Relaxed structures: BaZnIn

One point defect at a time was put into BaZnIn: Ba vacancy; Zn interstitial; In interstitial. The perfect cell has 24 atoms. Its lattice was held, and the atoms relaxed.

A neutral Ba vacancy in BaZnIn (C2/m), 24-atom cell, relaxed in r2SCAN:
23
Lattice="-5.7863 5.0535 -5.9255 -5.7863 -5.0535 -5.9255 -5.8529 -5.0535 6.0693" pbc="T T T"
Ba -10.657 -2.357 -7.895
Zn -8.237 0 -7.535
Zn -14.048 -2.568 -7.427
In -7.356 -2.839 -6.26
In -7.356 2.839 -6.26
In -9.927 -5.053 -5.404
In -10.129 0 -5.308
Zn -14.954 -5.053 -4.247
Ba -6.899 0 -4.165
Zn -9.088 -2.615 -4.044
Ba -12.696 -2.542 -3.929
Ba -4.87 -2.697 -1.97
Zn -2.53 0 -1.854
Ba -10.441 -5.053 -1.809
Ba -10.53 0 -1.684
Zn -8.261 -2.485 -1.502
In -7.29 -5.053 -0.46
In -7.115 0 -0.537
In -10.2 -7.538 0.644
In -10.2 -2.569 0.644
Zn -9.257 -5.053 1.775
Zn -3.302 -2.438 1.882
Ba -6.91 -2.512 1.996

A neutral Ba vacancy in BaZnIn (C2/m), 24-atom cell, relaxed in PBEsol:
23
Lattice="-5.5808 4.9983 -5.6665 -5.5808 -4.9983 -5.6665 -5.8188 -4.9983 5.9738" pbc="T T T"
Ba -10.353 -2.323 -7.521
Zn -7.952 0 -7.198
Zn -13.663 -2.541 -7
In -7.102 -2.77 -5.966
In -7.102 2.77 -5.966
In -9.637 -4.998 -5.121
In -9.827 0 -4.998
Zn -14.554 -4.998 -3.86
Ba -6.637 0 -3.89
Zn -8.858 -2.552 -3.809
Ba -12.349 -2.496 -3.6
Ba -4.772 -2.676 -1.854
Zn -2.452 0 -1.762
Ba -10.242 -4.998 -1.653
Ba -10.324 0 -1.481
Zn -8.082 -2.457 -1.334
In -7.123 -4.998 -0.365
In -6.974 0 -0.372
In -9.996 -7.454 0.755
In -9.996 -2.543 0.755
Zn -9.069 -4.998 1.813
Zn -3.277 -2.446 1.858
Ba -6.769 -2.502 2.067

A neutral Zn interstitial in BaZnIn (C2/m), 24-atom cell, relaxed in r2SCAN:
25
Lattice="-5.7863 5.0535 -5.9255 -5.7863 -5.0535 -5.9255 -5.8529 -5.0535 6.0693" pbc="T T T"
Ba -10.559 -2.413 -7.553
Zn -14.069 -2.469 -7.463
Zn -8.276 0 -7.485
In -7.249 -2.482 -6.401
In -7.249 2.482 -6.401
In -10.252 -5.053 -5.295
In -10.221 0 -5.171
Zn -9.298 -2.539 -4.113
Zn -15.021 -5.053 -4.048
Ba -6.929 -5.053 -3.99
Ba -12.881 -2.435 -3.951
Ba -6.989 0 -3.967
Zn -3.642 0 -2.948
Ba -10.742 -5.053 -1.931
Ba -4.773 -2.641 -1.628
Ba -10.473 0 -1.628
Zn -8.283 -2.585 -1.538
Zn -2.193 0 -1.105
In -7.151 -5.053 -0.596
In -7.302 0 -0.351
In -10.366 -7.581 0.774
Zn -9.342 -5.053 0.838
In -10.366 -2.526 0.774
Zn -3.512 -2.514 1.813
Ba -7.094 -2.619 1.975

A neutral Zn interstitial in BaZnIn (C2/m), 24-atom cell, relaxed in PBEsol:
25
Lattice="-5.5808 4.9983 -5.6665 -5.5808 -4.9983 -5.6665 -5.8188 -4.9983 5.9738" pbc="T T T"
Ba -10.337 -2.355 -7.237
Zn -8.053 0 -7.159
Zn -13.727 -2.436 -7.03
In -7.061 -2.427 -6.08
In -7.061 2.427 -6.08
In -9.86 -4.998 -5.084
In -9.913 0 -4.91
Zn -8.999 -2.523 -3.873
Zn -14.608 -4.998 -3.705
Ba -6.637 -4.998 -3.744
Ba -6.757 0 -3.715
Ba -12.506 -2.386 -3.604
Zn -3.628 0 -2.654
Ba -10.546 -4.998 -1.775
Ba -4.756 -2.643 -1.571
Ba -10.203 0 -1.49
Zn -8.147 -2.563 -1.364
Zn -1.937 0 -1.075
In -7.066 -4.998 -0.45
In -7.134 0 -0.188
In -10.132 -7.518 0.854
In -10.132 -2.479 0.854
Zn -9.21 -4.998 1.034
Zn -3.418 -2.476 1.794
Ba -6.925 -2.612 2.063

A neutral In interstitial in BaZnIn (C2/m), 24-atom cell, relaxed in r2SCAN:
25
Lattice="-5.7863 5.0535 -5.9255 -5.7863 -5.0535 -5.9255 -5.8529 -5.0535 6.0693" pbc="T T T"
Ba -10.407 -2.306 -7.835
Zn -8.09 0.14 -7.803
Zn -13.755 -2.409 -7.187
In -6.953 2.509 -6.803
In -7.165 -2.338 -6.557
In -10.261 -4.885 -5.494
In -10.208 0.175 -5.346
Zn -14.996 -4.954 -4.271
Ba -6.971 -5.03 -4.261
Zn -9.089 -2.378 -4.335
Ba -6.911 0.179 -4.201
Ba -12.639 -2.438 -4.146
Ba -4.881 -2.487 -2.224
Ba -10.402 -4.9 -1.851
In -2.397 0.047 -1.864
Zn -8.209 -2.424 -1.709
Ba -10.463 -0.03 -1.674
In -7.158 -4.905 -0.603
In -7.209 0.065 -0.599
In -10.203 -7.469 0.505
Zn -3.384 -2.296 0.484
In -10.135 -2.488 0.619
Zn -9.25 -4.988 1.554
Ba -6.89 -2.406 1.815
Zn -3.526 -2.624 2.743

A neutral In interstitial in BaZnIn (C2/m), 24-atom cell, relaxed in PBEsol:
25
Lattice="-5.5808 4.9983 -5.6665 -5.5808 -4.9983 -5.6665 -5.8188 -4.9983 5.9738" pbc="T T T"
Ba -10.137 -2.206 -7.526
Zn -7.841 0.115 -7.436
Zn -13.315 -2.298 -6.745
In -6.79 2.426 -6.421
In -6.952 -2.319 -6.242
In -10.021 -4.675 -5.238
In -9.8 0.215 -5.063
Zn -8.813 -2.312 -4.072
Ba -6.743 -4.956 -4.004
Zn -14.619 -4.916 -3.917
Ba -6.534 0.129 -3.918
Ba -12.268 -2.404 -3.775
Ba -4.795 -2.477 -2.115
In -2.414 0.048 -1.779
Ba -10.177 -4.916 -1.728
Zn -8.066 -2.394 -1.558
Ba -10.372 -0.093 -1.501
In -7.159 0.081 -0.472
In -6.972 -4.798 -0.443
In -9.957 -7.447 0.593
Zn -3.41 -2.071 0.576
In -9.891 -2.496 0.7
Zn -8.994 -4.966 1.578
Ba -6.709 -2.367 1.902
Zn -3.388 -2.885 2.715
